Computed properties of ScNi4Sb (F-43m)

ScNi4Sb was derived from MgNi4Sb (F-43m) by replacing Mg by Sc.

Method
The geometry is from r2SCAN (our DFT code, 500 eV cutoff) under symmetry constraints. Single-point runs followed with the hybrid HSE06 (our DFT code). Values from PBEsol (our DFT code) and the machine-learned potential PET-OMat-S follow a separate relaxation.

Computing times, on virtual CPUs of a shared AMD EPYC server
Method | k-points | One run
r2SCAN (our DFT code) | 10×10×10 | 46 s on 1 CPU
r2SCAN (VASP) | 10×10×10 | not given
PBEsol (our DFT code) | 10×10×10 | 35 s on 1 CPU
OFR2 (VASP) | 10×10×10 | not given
r2SCAN+rVV10 (our DFT code) | 10×10×10 | 87 s on 1 CPU
HSE06 (our DFT code) | 10×10×10 | 51 s on 12 CPUs
PET-OMat-S | n/a | under 1 s on 1 CPU
PBEsol+DMFT (w2dynamics) | 16×16×16 | not given
One run is the wall time to compute the 6-atom cell from scratch, at fixed geometry with those k-points, plus any analysis of its bands, orbitals and charges, which differs between methods. DMFT's k-points and times are for primitive cells, which can have fewer atoms, and one run covers its bands and all the iterations of its loop.

The properties listed below are for a state with no moment on Ni. HSE06 tends to make a metal's bands too wide and its moments too large, so a GGA is often nearer to measurement. The density of states is a broadened average over interpolated bands, and can be 20% or more from the value at the Fermi level itself. A review of the runs doubts the density of states, as the average over energy may be far from the value at the Fermi level itself, and can even change the other way.

Structure
The crystal is cubic (F-43m). Its primitive cell in POSCAR format:
ScNi4Sb
1.0
0 3.4224 3.4224
3.4224 0 3.4224
3.4224 3.4224 0
Sc Ni Sb
1 4 1
Direct
0 0 0
0.3745 0.8764 0.3745
0.3745 0.3745 0.8764
0.3745 0.3745 0.3745
0.8764 0.3745 0.3745
0.75 0.75 0.75

Properties
Property | r2SCAN | HSE06 | PBEsol | PET-OMat-S
Formation energy (eV/atom) | −0.344 | n/a | −0.399 | −0.357
Volume per atom (Å³) | 13.36 | n/a | 13.19 | 13.73
Bulk modulus (GPa) | n/a | n/a | 167 | 139
Density of states at E_F (states/eV per atom) | 0.94 | 0.82 | 0.98 | n/a
Shear modulus (GPa) | n/a | n/a | 67 | 44
Debye temperature from elasticity (K) | n/a | n/a | 397 | 326
Highest phonon at Γ (cm⁻¹) | n/a | n/a | 358 | 339

It has no band gap in r2SCAN, and the states at the Fermi level are mainly Ni d. It has none in HSE06 either. Dynamical mean-field theory (PBEsol+DMFT in w2dynamics; U = 8.5 eV and J = 0.93 eV on Ni d; a static U of 2 eV on Sb p) describes the paramagnet at 600 K. Such results depend on U and J, and some true Mott insulators stay metals. The paramagnet is a Fermi liquid. It has a mass enhancement of 1.6 and no large unscreened d moment.

Stability
At 0 K, PBEsol finds it unstable, with imaginary vibration at the zone centre (down to 43i cm⁻¹).